Computed properties of MnCoPd2Ni6 (C2)

This crystal was derived from CoPdNi3 (Imm2; itself made from Ni by substitution) by replacing 50% of the Co by Mn in an ordered pattern.

We optimised the atoms and lattice with plane-wave PBEsol in VASP, keeping the symmetry. We then ran r2SCAN (VASP) on the result. For comparison we relaxed it with the machine-learned potential MACE-MPA-0.

Computing times, on virtual CPUs of a shared Intel Xeon server
Method | k-points | One run
PBEsol (VASP) | 7×7×7 | 3.3 min on 16 CPUs
r2SCAN (VASP) | 7×7×7 | 16 min on 16 CPUs
MACE-MPA-0 | n/a | under 1 s on 1 CPU
One run is the wall time to compute the 10-atom cell from scratch, at fixed geometry with those k-points, plus any analysis of its bands, orbitals and charges, which differs between methods.

The formation energy's elemental references include antiferromagnetic fcc Mn. The density of states is a broadened average over interpolated bands, and can be 20% or more from the value at the Fermi level itself. The spins were started parallel, and another order may lie lower.

The crystal is monoclinic (C2). Its primitive cell in POSCAR format:
MnCoPd2Ni6
1.0
0 3.5235 2.5568
0 -3.5249 2.5587
6.3988 -1.7617 -1.2784
Mn Co Ni Pd
1 1 6 2
Direct
0.3918 0 0.7836
0.8907 0.5 0.7813
0.2959 0.5 0.5919
0.7968 0 0.5936
0.2007 0 0.4013
0.7036 0.5 0.4072
0.1087 0.5 0.2173
0.611 0 0.2219
0.9999 0 0.9998
0.501 0.5 0.002

At 0 K, MACE-MPA-0 finds no imaginary vibration in a supercell of 80 atoms. Its PBEsol energy of mixing from CoPdNi3 and MnPdNi3 in the Imm2 structure is −9 meV/atom.

Property | PBEsol | MACE-MPA-0 | r2SCAN
Formation energy (eV/atom) | 0.015 | 0.004 | n/a
Spin moment per atom (μB) | 0.95 | n/a | 1.06
Volume per atom (Å³) | 11.54 | 12.19 | n/a
Bulk modulus (GPa) | n/a | 175 | n/a
Density of states within 0.4 eV of E_F (states/eV per atom) | 1.30 | n/a | 0.87

It has no band gap in PBEsol, and the states at the Fermi level are mainly Ni d.